Relaxed structures: TiTa5Al2C4

In TiTa5Al2C4, one Ta atom in 20 (site 2 of 3) was replaced by Sc, V or Zr. All runs used one cell of 48 atoms, in which the atoms and the lattice relaxed.

TiTa5Al2C4 (P-3m1), relaxed in PBEsol:
{"group": "P-3m1", "cell": {"a": 3.072, "c": 18.924}, "sites": [["Al", "2c", 0, 0, 0.2473], ["C", "2d", "1/3", "2/3", 0.0666], ["C", "2d", "1/3", "2/3", 0.4309], ["Ta", "1b", 0, 0, 0.5], ["Ta", "2d", "1/3", "2/3", 0.6354], ["Ta", "2d", "1/3", "2/3", 0.8702], ["Ti", "1a", 0, 0, 0]]}

TiTa5Al2C4 (P-3m1), relaxed in HSE06:
{"group": "P-3m1", "cell": {"a": 3.076, "c": 18.982}, "sites": [["Al", "2c", 0, 0, 0.2475], ["C", "2d", "1/3", "2/3", 0.5687], ["C", "2d", "1/3", "2/3", 0.9335], ["Ta", "1b", 0, 0, 0.5], ["Ta", "2d", "1/3", "2/3", 0.1302], ["Ta", "2d", "1/3", "2/3", 0.3647], ["Ti", "1a", 0, 0, 0]]}

Sc substituting for Ta (site 2 of 3) in TiTa5Al2C4 (P-3m1), 1 in 20, relaxed in r2SCAN:
{"group": "P3m1", "cell": {"a": 6.203, "c": 18.941}, "sites": [["Al", "1c", "2/3", "1/3", 0.248], ["Al", "1c", "2/3", "1/3", 0.751], ["Al", "3d", 0.1669, 0.3339, 0.248], ["Al", "3d", 0.1689, 0.3377, 0.7531], ["C", "1a", 0, 0, 0.0677], ["C", "1a", 0, 0, 0.4302], ["C", "1b", "1/3", "2/3", 0.5694], ["C", "1b", "1/3", "2/3", 0.9332], ["C", "3d", 0.0008, 0.5004, 0.43], ["C", "3d", 0.333, 0.1665, 0.933], ["C", "3d", 0.3374, 0.1687, 0.5682], ["C", "3d", 0.5001, 0.0001, 0.0677], ["Sc", "1a", 0, 0, 0.6363], ["Ta", "1a", 0, 0, 0.8691], ["Ta", "1b", "1/3", "2/3", 0.1305], ["Ta", "1b", "1/3", "2/3", 0.3655], ["Ta", "1c", "2/3", "1/3", 0.4979], ["Ta", "3d", 0.1666, 0.3333, 0.5004], ["Ta", "3d", 0.3331, 0.1666, 0.1306], ["Ta", "3d", 0.3335, 0.1667, 0.3647], ["Ta", "3d", 0.5003, 0.0006, 0.8708], ["Ta", "3d", 0.5009, 0.0019, 0.6335], ["Ti", "1c", "2/3", "1/3", 0.0007], ["Ti", "3d", 0.1665, 0.3331, 0.0003]]}

Sc substituting for Ta (site 2 of 3) in TiTa5Al2C4 (P-3m1), 1 in 20, relaxed in PBEsol:
{"group": "P3m1", "cell": {"a": 6.177, "c": 18.835}, "sites": [["Al", "1c", "2/3", "1/3", 0.2477], ["Al", "1c", "2/3", "1/3", 0.7513], ["Al", "3d", 0.1669, 0.3337, 0.2477], ["Al", "3d", 0.1684, 0.3367, 0.7532], ["C", "1a", 0, 0, 0.0671], ["C", "1a", 0, 0, 0.4301], ["C", "1b", "1/3", "2/3", 0.5696], ["C", "1b", "1/3", "2/3", 0.9336], ["C", "3d", 0.0007, 0.5003, 0.4299], ["C", "3d", 0.333, 0.1665, 0.9334], ["C", "3d", 0.3369, 0.1685, 0.5686], ["C", "3d", 0.5001, 0.0001, 0.0671], ["Sc", "1a", 0, 0, 0.636], ["Ta", "1a", 0, 0, 0.8699], ["Ta", "1b", "1/3", "2/3", 0.1298], ["Ta", "1b", "1/3", "2/3", 0.3656], ["Ta", "1c", "2/3", "1/3", 0.4982], ["Ta", "3d", 0.1667, 0.3333, 0.5003], ["Ta", "3d", 0.3332, 0.1666, 0.1299], ["Ta", "3d", 0.3335, 0.1667, 0.3649], ["Ta", "3d", 0.5003, 0.0005, 0.8713], ["Ta", "3d", 0.5009, 0.0017, 0.6334], ["Ti", "1c", "2/3", "1/3", 0.0006], ["Ti", "3d", 0.1666, 0.3331, 0.0003]]}

Sc substituting for Ta (site 2 of 3) in TiTa5Al2C4 (P-3m1), 1 in 20, relaxed in HSE06:
{"group": "P3m1", "cell": {"a": 6.186, "c": 18.901}, "sites": [["Al", "1c", "2/3", "1/3", 0.2479], ["Al", "1c", "2/3", "1/3", 0.751], ["Al", "3d", 0.1669, 0.3339, 0.2478], ["Al", "3d", 0.1682, 0.3365, 0.7532], ["C", "1a", 0, 0, 0.0671], ["C", "1a", 0, 0, 0.4303], ["C", "1b", "1/3", "2/3", 0.5694], ["C", "1b", "1/3", "2/3", 0.9338], ["C", "3d", 0.0009, 0.5004, 0.4302], ["C", "3d", 0.3331, 0.1666, 0.9335], ["C", "3d", 0.3374, 0.1687, 0.5682], ["C", "3d", 0.5001, 0.0001, 0.0671], ["Sc", "1a", 0, 0, 0.6359], ["Ta", "1a", 0, 0, 0.8694], ["Ta", "1b", "1/3", "2/3", 0.1301], ["Ta", "1b", "1/3", "2/3", 0.3658], ["Ta", "1c", "2/3", "1/3", 0.4978], ["Ta", "3d", 0.1668, 0.3335, 0.5005], ["Ta", "3d", 0.3331, 0.1665, 0.1301], ["Ta", "3d", 0.3335, 0.1667, 0.3648], ["Ta", "3d", 0.5003, 0.0006, 0.8711], ["Ta", "3d", 0.501, 0.002, 0.6335], ["Ti", "1c", "2/3", "1/3", 0.0007], ["Ti", "3d", 0.1666, 0.3332, 0.0003]]}

V substituting for Ta (site 2 of 3) in TiTa5Al2C4 (P-3m1), 1 in 20, relaxed in r2SCAN:
{"group": "P3m1", "cell": {"a": 6.157, "c": 18.97}, "sites": [["Al", "1c", "2/3", "1/3", 0.2479], ["Al", "1c", "2/3", "1/3", 0.7518], ["Al", "3d", 0.1608, 0.3216, 0.7503], ["Al", "3d", 0.1667, 0.3335, 0.248], ["C", "1a", 0, 0, 0.0667], ["C", "1a", 0, 0, 0.432], ["C", "1b", "1/3", "2/3", 0.5699], ["C", "1b", "1/3", "2/3", 0.9321], ["C", "3d", 0, 0.5, 0.0666], ["C", "3d", 0.3289, 0.1644, 0.5712], ["C", "3d", 0.3343, 0.1671, 0.932], ["C", "3d", 0.5002, 0.0003, 0.4323], ["Ta", "1a", 0, 0, 0.8692], ["Ta", "1b", "1/3", "2/3", 0.1304], ["Ta", "1b", "1/3", "2/3", 0.3653], ["Ta", "1c", "2/3", "1/3", 0.5011], ["Ta", "3d", 0.0006, 0.5003, 0.868], ["Ta", "3d", 0.1662, 0.3324, 0.5016], ["Ta", "3d", 0.3333, 0.1667, 0.1304], ["Ta", "3d", 0.3334, 0.1667, 0.3651], ["Ta", "3d", 0.5003, 0.0006, 0.6359], ["Ti", "1c", "2/3", "1/3", 0.9992], ["Ti", "3d", 0.1669, 0.3337, 0.9994], ["V", "1a", 0, 0, 0.6318]]}

V substituting for Ta (site 2 of 3) in TiTa5Al2C4 (P-3m1), 1 in 20, relaxed in PBEsol:
{"group": "P3m1", "cell": {"a": 6.132, "c": 18.87}, "sites": [["Al", "1c", "2/3", "1/3", 0.2476], ["Al", "1c", "2/3", "1/3", 0.7521], ["Al", "3d", 0.1612, 0.3224, 0.7506], ["Al", "3d", 0.1667, 0.3334, 0.2477], ["C", "1a", 0, 0, 0.0662], ["C", "1a", 0, 0, 0.4317], ["C", "1b", "1/3", "2/3", 0.57], ["C", "1b", "1/3", "2/3", 0.9325], ["C", "3d", 0, 0.5, 0.0662], ["C", "3d", 0.3284, 0.1642, 0.5715], ["C", "3d", 0.3342, 0.1671, 0.9325], ["C", "3d", 0.5002, 0.0004, 0.4321], ["Ta", "1a", 0, 0, 0.8698], ["Ta", "1b", "1/3", "2/3", 0.1297], ["Ta", "1b", "1/3", "2/3", 0.3655], ["Ta", "1c", "2/3", "1/3", 0.5014], ["Ta", "3d", 0.0005, 0.5002, 0.8687], ["Ta", "3d", 0.1662, 0.3324, 0.5016], ["Ta", "3d", 0.3333, 0.1667, 0.1297], ["Ta", "3d", 0.3334, 0.1667, 0.3653], ["Ta", "3d", 0.5002, 0.0005, 0.6357], ["Ti", "1c", "2/3", "1/3", 0.9993], ["Ti", "3d", 0.1668, 0.3337, 0.9994], ["V", "1a", 0, 0, 0.6315]]}

V substituting for Ta (site 2 of 3) in TiTa5Al2C4 (P-3m1), 1 in 20, relaxed in HSE06:
{"group": "P3m1", "cell": {"a": 6.139, "c": 18.929}, "sites": [["Al", "1c", "2/3", "1/3", 0.2478], ["Al", "1c", "2/3", "1/3", 0.7519], ["Al", "3d", 0.1607, 0.3214, 0.7503], ["Al", "3d", 0.1666, 0.3331, 0.2479], ["C", "1a", 0, 0, 0.066], ["C", "1a", 0, 0, 0.4321], ["C", "1b", "1/3", "2/3", 0.5697], ["C", "1b", "1/3", "2/3", 0.9326], ["C", "3d", 0, 0.5, 0.066], ["C", "3d", 0.3278, 0.1639, 0.5713], ["C", "3d", 0.3343, 0.1672, 0.9325], ["C", "3d", 0.5002, 0.0004, 0.4325], ["Ta", "1a", 0, 0, 0.8695], ["Ta", "1b", "1/3", "2/3", 0.1301], ["Ta", "1b", "1/3", "2/3", 0.3654], ["Ta", "1c", "2/3", "1/3", 0.5015], ["Ta", "3d", 0.0006, 0.5003, 0.8682], ["Ta", "3d", 0.1663, 0.3326, 0.5016], ["Ta", "3d", 0.3333, 0.1667, 0.1301], ["Ta", "3d", 0.3334, 0.1667, 0.3654], ["Ta", "3d", 0.5002, 0.0005, 0.6358], ["Ti", "1c", "2/3", "1/3", 0.9992], ["Ti", "3d", 0.1669, 0.3338, 0.9994], ["V", "1a", 0, 0, 0.6311]]}

Zr substituting for Ta (site 2 of 3) in TiTa5Al2C4 (P-3m1), 1 in 20, relaxed in r2SCAN:
{"group": "P3m1", "cell": {"a": 6.197, "c": 19.0}, "sites": [["Al", "1c", "2/3", "1/3", 0.2477], ["Al", "1c", "2/3", "1/3", 0.7518], ["Al", "3d", 0.1667, 0.3333, 0.2476], ["Al", "3d", 0.1716, 0.3433, 0.7539], ["C", "1a", 0, 0, 0.0677], ["C", "1a", 0, 0, 0.4303], ["C", "1b", "1/3", "2/3", 0.5686], ["C", "1b", "1/3", "2/3", 0.9336], ["C", "3d", 0.0009, 0.5004, 0.4299], ["C", "3d", 0.3324, 0.1662, 0.9334], ["C", "3d", 0.3381, 0.169, 0.5672], ["C", "3d", 0.5, 0, 0.0677], ["Ta", "1a", 0, 0, 0.8693], ["Ta", "1b", "1/3", "2/3", 0.1305], ["Ta", "1b", "1/3", "2/3", 0.3643], ["Ta", "1c", "2/3", "1/3", 0.4981], ["Ta", "3d", 0.1666, 0.3332, 0.4997], ["Ta", "3d", 0.3332, 0.1666, 0.364], ["Ta", "3d", 0.3333, 0.1666, 0.1305], ["Ta", "3d", 0.5003, 0.0006, 0.8713], ["Ta", "3d", 0.5004, 0.0009, 0.6341], ["Ti", "1c", "2/3", "1/3", 0.0008], ["Ti", "3d", 0.1664, 0.3329, 0.0005], ["Zr", "1a", 0, 0, 0.6378]]}

Zr substituting for Ta (site 2 of 3) in TiTa5Al2C4 (P-3m1), 1 in 20, relaxed in PBEsol:
{"group": "P3m1", "cell": {"a": 6.17, "c": 18.899}, "sites": [["Al", "1c", "2/3", "1/3", 0.2474], ["Al", "1c", "2/3", "1/3", 0.7521], ["Al", "3d", 0.1667, 0.3334, 0.2473], ["Al", "3d", 0.171, 0.3419, 0.7541], ["C", "1a", 0, 0, 0.0672], ["C", "1a", 0, 0, 0.4301], ["C", "1b", "1/3", "2/3", 0.5689], ["C", "1b", "1/3", "2/3", 0.934], ["C", "3d", 0.0008, 0.5004, 0.4298], ["C", "3d", 0.3325, 0.1662, 0.9339], ["C", "3d", 0.3378, 0.1689, 0.5676], ["C", "3d", 0.5, 0, 0.0671], ["Ta", "1a", 0, 0, 0.8701], ["Ta", "1b", "1/3", "2/3", 0.1298], ["Ta", "1b", "1/3", "2/3", 0.3645], ["Ta", "1c", "2/3", "1/3", 0.4982], ["Ta", "3d", 0.1667, 0.3333, 0.4997], ["Ta", "3d", 0.3332, 0.1666, 0.3642], ["Ta", "3d", 0.3333, 0.1666, 0.1298], ["Ta", "3d", 0.5003, 0.0006, 0.8718], ["Ta", "3d", 0.5005, 0.0009, 0.634], ["Ti", "1c", "2/3", "1/3", 0.0007], ["Ti", "3d", 0.1665, 0.3329, 0.0005], ["Zr", "1a", 0, 0, 0.6375]]}

Zr substituting for Ta (site 2 of 3) in TiTa5Al2C4 (P-3m1), 1 in 20, relaxed in HSE06:
{"group": "P3m1", "cell": {"a": 6.18, "c": 18.958}, "sites": [["Al", "1c", "2/3", "1/3", 0.2476], ["Al", "1c", "2/3", "1/3", 0.7519], ["Al", "3d", 0.1667, 0.3333, 0.2475], ["Al", "3d", 0.171, 0.342, 0.754], ["C", "1a", 0, 0, 0.0671], ["C", "1a", 0, 0, 0.4306], ["C", "1b", "1/3", "2/3", 0.5685], ["C", "1b", "1/3", "2/3", 0.9341], ["C", "3d", 0.001, 0.5005, 0.4302], ["C", "3d", 0.3325, 0.1663, 0.9339], ["C", "3d", 0.3377, 0.1689, 0.5672], ["C", "3d", 0.5, 0, 0.0671], ["Ta", "1a", 0, 0, 0.8698], ["Ta", "1b", "1/3", "2/3", 0.13], ["Ta", "1b", "1/3", "2/3", 0.3644], ["Ta", "1c", "2/3", "1/3", 0.4982], ["Ta", "3d", 0.1666, 0.3332, 0.4998], ["Ta", "3d", 0.3332, 0.1666, 0.13], ["Ta", "3d", 0.3333, 0.1666, 0.364], ["Ta", "3d", 0.5003, 0.0006, 0.8716], ["Ta", "3d", 0.5005, 0.0009, 0.6341], ["Ti", "1c", "2/3", "1/3", 0.0008], ["Ti", "3d", 0.1665, 0.3329, 0.0005], ["Zr", "1a", 0, 0, 0.6375]]}
